Relaxed structures: WSeTe

One point defect at a time was put into a sheet of WSeTe: Se vacancy; Te vacancy; Se-on-Te antisite. The perfect cell has 36 atoms. Its lattice was held, and the atoms relaxed.

A neutral Se vacancy in a sheet of WSeTe, 36-atom cell, relaxed in PBEsol:
35
Lattice="0 -11.6581 0 10.1403 5.8291 0 0 0 16.7863" pbc="T T F"
Te 0.897 -8.237 6.527
Te 4.173 -8.237 6.527
Te 7.628 -2.332 6.493
Te 0.882 -2.205 6.527
Te 4.188 -2.205 6.527
Te 7.582 3.497 6.493
Se 2.535 -5.193 6.767
Se 5.903 -5.224 6.757
Se 9.368 -5.233 6.812
Se 5.842 0.596 6.812
Se 9.308 0.605 6.757
W 2.535 -9.286 8.441
W 0.858 -6.204 8.366
W 4.212 -6.204 8.366
W 7.599 -6.207 8.367
W 5.917 -3.275 8.37
W 9.32 -3.296 8.4
W 2.535 -3.244 8.395
W 7.612 -0.378 8.367
W 0.975 -0.281 8.446
W 4.095 -0.281 8.446
W 5.891 2.533 8.4
W 9.293 2.554 8.37
Se 0.892 -8.152 9.988
Se 4.178 -8.152 9.988
Se 0.833 -2.27 9.985
Se 4.237 -2.27 9.985
Se 7.607 -2.312 9.981
Se 7.603 3.517 9.981
Te 5.908 -5.231 10.247
Te 9.302 0.598 10.247
Te 9.306 -5.259 10.264
Te 2.535 -5.222 10.251
Te 5.904 0.57 10.264
Te 2.535 0.597 10.457

A neutral Te vacancy in a sheet of WSeTe, 36-atom cell, relaxed in PBEsol:
35
Lattice="0 -11.6581 0 10.1403 5.8291 0 0 0 16.7863" pbc="T T F"
Te 0.868 -8.139 6.521
Te 4.202 -8.139 6.521
Te 0.832 -2.293 6.514
Te 4.238 -2.293 6.514
Te 7.606 -2.312 6.544
Te 7.605 3.517 6.544
Se 2.535 0.603 6.559
Se 2.535 -5.225 6.816
Se 5.921 -5.222 6.829
Se 9.327 -5.248 6.794
Se 5.884 0.581 6.794
Se 9.289 0.607 6.829
W 2.535 -9.278 8.318
W 1.002 -0.292 8.322
W 4.068 -0.292 8.322
W 0.85 -6.201 8.425
W 4.22 -6.201 8.425
W 7.628 -6.197 8.426
W 2.535 -3.253 8.39
W 5.911 -3.272 8.429
W 9.33 -3.301 8.395
W 7.582 -0.368 8.426
W 5.881 2.528 8.395
W 9.3 2.557 8.429
Se 0.923 -8.228 9.978
Se 4.148 -8.228 9.978
Se 7.631 -2.322 10.02
Se 0.901 -2.215 9.981
Se 4.17 -2.215 9.981
Se 7.58 3.507 10.02
Te 2.535 -5.199 10.296
Te 5.929 -5.23 10.311
Te 9.448 -5.242 10.26
Te 5.762 0.588 10.26
Te 9.281 0.599 10.311

A neutral Se-on-Te antisite in a sheet of WSeTe, 36-atom cell, relaxed in PBEsol:
36
Lattice="0 -11.6581 0 10.1403 5.8291 0 0 0 16.7863" pbc="T T F"
Te 0.844 -8.14 6.515
Te 4.227 -8.14 6.515
Te 0.843 -2.32 6.515
Te 4.227 -2.32 6.515
Te 7.602 -2.313 6.524
Te 7.609 3.516 6.524
Se 2.535 0.606 6.724
Se 2.535 -5.228 6.798
Se 5.917 -5.223 6.807
Se 9.295 -5.223 6.791
Se 5.916 0.606 6.791
Se 9.294 0.606 6.807
W 2.535 -9.146 8.381
W 0.848 -6.202 8.408
W 4.222 -6.202 8.408
W 7.612 -6.198 8.409
W 2.535 -3.283 8.401
W 5.912 -3.278 8.413
W 9.3 -3.284 8.403
W 0.876 -0.352 8.377
W 4.195 -0.352 8.377
W 7.598 -0.369 8.409
W 5.911 2.545 8.403
W 9.298 2.551 8.413
Se 0.865 -8.159 10.005
Se 4.205 -8.159 10.005
Se 0.859 -2.285 10.004
Se 4.212 -2.285 10.004
Se 7.609 -2.311 10.017
Se 2.535 0.598 10.035
Se 7.601 3.518 10.017
Te 2.535 -5.225 10.292
Te 5.917 -5.23 10.293
Te 9.331 -5.234 10.28
Te 5.88 0.595 10.28
Te 9.293 0.599 10.293
